Relaxed structures: LaAuGe

In LaAuGe, every Au atom was replaced by Li, Cd or In. Each began in the structure of LaAuGe, and the atoms and the lattice relaxed within its symmetry.

LaLiGe (P63mc), relaxed in r2SCAN (our DFT code):
{"group": "P6_3mc", "cell": {"a": 4.556, "c": 7.879}, "sites": [["Ge", "2b", "1/3", "2/3", 0.7817], ["La", "2a", 0, 0, 0.0092], ["Li", "2b", "1/3", "2/3", 0.2462]]}

LaCdGe (P63mc), relaxed in r2SCAN (our DFT code):
{"group": "P6_3mc", "cell": {"a": 4.506, "c": 8.801}, "sites": [["Cd", "2b", "1/3", "2/3", 0.2628], ["Ge", "2b", "1/3", "2/3", 0.7618], ["La", "2a", 0, 0, 0.0124]]}

LaInGe (P63/mmc), unstable to distortion according to a learned potential, relaxed in PBE (VASP):
{"group": "P6_3/mmc", "cell": {"a": 4.621, "c": 8.644}, "sites": [["Ge", "2d", "1/3", "2/3", 0.75], ["In", "2c", "1/3", "2/3", 0.25], ["La", "2a", 0, 0, 0]]}

LaInGe (P63/mmc), unstable to distortion according to a learned potential, relaxed in r2SCAN (our DFT code):
{"group": "P6_3/mmc", "cell": {"a": 4.565, "c": 8.763}, "sites": [["Ge", "2d", "1/3", "2/3", 0.75], ["In", "2c", "1/3", "2/3", 0.25], ["La", "2a", 0, 0, 0]]}

LaCdGe (P63/mmc), held on the lattice of LaAuGe, relaxed in PBEsol (our DFT code):
{"group": "P6_3/mmc", "cell": {"a": 4.478, "c": 7.935}, "sites": [["Cd", "2c", "1/3", "2/3", 0.25], ["Ge", "2d", "1/3", "2/3", 0.75], ["La", "2a", 0, 0, 0]]}

LaCdGe (P63/mmc), held on the lattice of LaAuGe, relaxed in r2SCAN (our DFT code):
{"group": "P6_3/mmc", "cell": {"a": 4.486, "c": 8.239}, "sites": [["Cd", "2c", "1/3", "2/3", 0.25], ["Ge", "2d", "1/3", "2/3", 0.75], ["La", "2a", 0, 0, 0]]}
